Relaxed structures: IrGe4

In IrGe4, one Ir atom in 6 was replaced by Ru or Pt. All runs used one cell of 30 atoms, in which the atoms and the lattice relaxed.

Ru substituting for Ir in IrGe4 (P3121), 1 in 6, relaxed in r2SCAN:
{"group": "C2", "cell": {"a": 10.782, "b": 6.244, "c": 15.605, "beta": 90.08}, "sites": [["Ge", "4c", 0.0009, 0.9298, 0.2501], ["Ge", "4c", 0.0012, 0.387, 0.2506], ["Ge", "4c", 0.0358, 0.0302, 0.4169], ["Ge", "4c", 0.0363, 0.0365, 0.9165], ["Ge", "4c", 0.1093, 0.629, 0.858], ["Ge", "4c", 0.1121, 0.6239, 0.3617], ["Ge", "4c", 0.1269, 0.3536, 0.5252], ["Ge", "4c", 0.1306, 0.3515, 0.0248], ["Ge", "4c", 0.1922, 0.8054, 0.5824], ["Ge", "4c", 0.1926, 0.8081, 0.0836], ["Ge", "4c", 0.2399, 0.02, 0.3084], ["Ge", "4c", 0.2416, 0.0219, 0.8078], ["Ir", "2a", 0, 0.6836, 0], ["Ir", "4c", 0.1582, 0.1588, 0.6674], ["Ir", "4c", 0.1592, 0.1599, 0.166], ["Ru", "2b", 0, 0.6854, 0.5]]}

Ru substituting for Ir in IrGe4 (P3121), 1 in 6, relaxed in PBEsol:
{"group": "C2", "cell": {"a": 10.723, "b": 6.209, "c": 15.571, "beta": 90.08}, "sites": [["Ge", "4c", 0.0008, 0.9204, 0.2502], ["Ge", "4c", 0.0012, 0.3834, 0.2507], ["Ge", "4c", 0.0406, 0.0357, 0.4172], ["Ge", "4c", 0.0407, 0.0403, 0.9165], ["Ge", "4c", 0.11, 0.6255, 0.8589], ["Ge", "4c", 0.1122, 0.6227, 0.3624], ["Ge", "4c", 0.128, 0.3567, 0.5261], ["Ge", "4c", 0.132, 0.3537, 0.0258], ["Ge", "4c", 0.1902, 0.8079, 0.5824], ["Ge", "4c", 0.1911, 0.8091, 0.0837], ["Ge", "4c", 0.2418, 0.0206, 0.3078], ["Ge", "4c", 0.2434, 0.0217, 0.8067], ["Ir", "2a", 0, 0.6851, 0], ["Ir", "4c", 0.1569, 0.1578, 0.6671], ["Ir", "4c", 0.158, 0.1581, 0.1662], ["Ru", "2b", 0, 0.6881, 0.5]]}

Ru substituting for Ir in IrGe4 (P3121), 1 in 6, relaxed in HSE06:
{"group": "C2", "cell": {"a": 10.767, "b": 6.233, "c": 15.528, "beta": 90.03}, "sites": [["Ge", "4c", 0.0004, 0.9298, 0.25], ["Ge", "4c", 0.0009, 0.3853, 0.2507], ["Ge", "4c", 0.0356, 0.0299, 0.4169], ["Ge", "4c", 0.0361, 0.0365, 0.9165], ["Ge", "4c", 0.1096, 0.6257, 0.8587], ["Ge", "4c", 0.1123, 0.6204, 0.3629], ["Ge", "4c", 0.1281, 0.3561, 0.5264], ["Ge", "4c", 0.1323, 0.3542, 0.0259], ["Ge", "4c", 0.1915, 0.8061, 0.5821], ["Ge", "4c", 0.1919, 0.8087, 0.0836], ["Ge", "4c", 0.241, 0.0213, 0.3079], ["Ge", "4c", 0.244, 0.0229, 0.8065], ["Ir", "2a", 0, 0.6821, 0], ["Ir", "4c", 0.1591, 0.1597, 0.6673], ["Ir", "4c", 0.1599, 0.1604, 0.1661], ["Ru", "2b", 0, 0.6841, 0.5]]}

Pt substituting for Ir in IrGe4 (P3121), 1 in 6, relaxed in r2SCAN:
{"group": "C2", "cell": {"a": 10.818, "b": 6.237, "c": 15.632, "beta": 90.02}, "sites": [["Ge", "4c", 0.0001, 0.9234, 0.2511], ["Ge", "4c", 0.0005, 0.382, 0.2511], ["Ge", "4c", 0.0375, 0.0385, 0.4171], ["Ge", "4c", 0.0389, 0.0435, 0.9158], ["Ge", "4c", 0.1094, 0.6317, 0.8548], ["Ge", "4c", 0.1095, 0.6294, 0.3586], ["Ge", "4c", 0.1312, 0.35, 0.5246], ["Ge", "4c", 0.1353, 0.3438, 0.0242], ["Ge", "4c", 0.1916, 0.8087, 0.5829], ["Ge", "4c", 0.1925, 0.8091, 0.0859], ["Ge", "4c", 0.24, 0.022, 0.3094], ["Ge", "4c", 0.242, 0.0209, 0.807], ["Ir", "2b", 0, 0.6825, 0.5], ["Ir", "4c", 0.1582, 0.1584, 0.1666], ["Ir", "4c", 0.1588, 0.1585, 0.6665], ["Pt", "2a", 0, 0.6775, 0]]}

Pt substituting for Ir in IrGe4 (P3121), 1 in 6, relaxed in PBEsol:
{"group": "C2", "cell": {"a": 10.761, "b": 6.205, "c": 15.596, "beta": 90.03}, "sites": [["Ge", "4c", 0.0001, 0.9161, 0.2511], ["Ge", "4c", 0.0006, 0.3792, 0.2512], ["Ge", "4c", 0.0414, 0.0423, 0.4171], ["Ge", "4c", 0.0426, 0.0475, 0.9158], ["Ge", "4c", 0.1101, 0.6276, 0.856], ["Ge", "4c", 0.1102, 0.6261, 0.3596], ["Ge", "4c", 0.1325, 0.3527, 0.5256], ["Ge", "4c", 0.1368, 0.3467, 0.0253], ["Ge", "4c", 0.1902, 0.8103, 0.5829], ["Ge", "4c", 0.1909, 0.8101, 0.0859], ["Ge", "4c", 0.2421, 0.0228, 0.3084], ["Ge", "4c", 0.2436, 0.0214, 0.8062], ["Ir", "2b", 0, 0.6842, 0.5], ["Ir", "4c", 0.1574, 0.1578, 0.1667], ["Ir", "4c", 0.158, 0.1578, 0.6665], ["Pt", "2a", 0, 0.6793, 0]]}

Pt substituting for Ir in IrGe4 (P3121), 1 in 6, relaxed in HSE06:
{"group": "C2", "cell": {"a": 10.784, "b": 6.218, "c": 15.597, "beta": 90.02}, "sites": [["Ge", "4c", 0, 0.9221, 0.7488], ["Ge", "4c", 0.0004, 0.3807, 0.2511], ["Ge", "4c", 0.0382, 0.0391, 0.4172], ["Ge", "4c", 0.0396, 0.0445, 0.9157], ["Ge", "4c", 0.1096, 0.6295, 0.8557], ["Ge", "4c", 0.1097, 0.627, 0.3594], ["Ge", "4c", 0.1323, 0.3516, 0.5255], ["Ge", "4c", 0.1367, 0.3451, 0.0249], ["Ge", "4c", 0.1909, 0.8095, 0.5829], ["Ge", "4c", 0.1915, 0.8096, 0.0861], ["Ge", "4c", 0.2413, 0.0229, 0.3086], ["Ge", "4c", 0.2435, 0.0215, 0.8061], ["Ir", "2b", 0, 0.6818, 0.5], ["Ir", "4c", 0.1585, 0.1587, 0.1666], ["Ir", "4c", 0.1592, 0.1589, 0.6666], ["Pt", "2a", 0, 0.6764, 0]]}
